Relaxed structures: Ti2NbN3

In Ti2NbN3, one Nb atom in 5 was replaced by Sn, W or Bi. All runs used one cell of 30 atoms, in which the atoms and the lattice relaxed.

Sn substituting for Nb in Ti2NbN3 (I4/mmm), 1 in 5, relaxed in r2SCAN (VASP):
{"group": "I4/m", "cell": {"a": 6.861, "c": 12.893}, "sites": [["N", "2b", 0, 0, 0.5], ["N", "4e", 0, 0, 0.1681], ["N", "8h", 0.0966, 0.7057, 0], ["N", "16i", 0.1022, 0.7003, 0.3315], ["Nb", "8h", 0.0925, 0.7049, 0.5], ["Sn", "2a", 0, 0, 0], ["Ti", "4e", 0, 0, 0.3342], ["Ti", "16i", 0.1053, 0.6921, 0.1717]]}

W substituting for Nb in Ti2NbN3 (I4/mmm), 1 in 5, relaxed in r2SCAN (VASP):
{"group": "I4/m", "cell": {"a": 6.799, "c": 12.875}, "sites": [["N", "2b", 0, 0, 0.5], ["N", "4e", 0, 0, 0.1685], ["N", "8h", 0.0978, 0.7007, 0], ["N", "16i", 0.0994, 0.6995, 0.3305], ["Nb", "8h", 0.1028, 0.7026, 0.5], ["Ti", "4e", 0, 0, 0.3329], ["Ti", "16i", 0.1002, 0.7016, 0.1684], ["W", "2a", 0, 0, 0]]}

Bi substituting for Nb in Ti2NbN3 (I4/mmm), 1 in 5, relaxed in r2SCAN (VASP):
{"group": "I4/m", "cell": {"a": 6.918, "c": 13.045}, "sites": [["Bi", "2a", 0, 0, 0], ["N", "2b", 0, 0, 0.5], ["N", "4e", 0, 0, 0.1789], ["N", "8h", 0.0952, 0.6814, 0], ["N", "16i", 0.102, 0.6993, 0.3322], ["Nb", "8h", 0.0967, 0.7141, 0.5], ["Ti", "4e", 0, 0, 0.3353], ["Ti", "16i", 0.1096, 0.6919, 0.1738]]}

Bi substituting for Nb in Ti2NbN3 (I4/mmm), 1 in 5, relaxed in PBEsol (VASP):
{"group": "I4/m", "cell": {"a": 6.865, "c": 12.94}, "sites": [["Bi", "2a", 0, 0, 0], ["N", "2b", 0, 0, 0.5], ["N", "4e", 0, 0, 0.1789], ["N", "8h", 0.095, 0.681, 0], ["N", "16i", 0.1022, 0.7, 0.3321], ["Nb", "8h", 0.0981, 0.7133, 0.5], ["Ti", "4e", 0, 0, 0.3353], ["Ti", "16i", 0.1077, 0.6921, 0.1735]]}
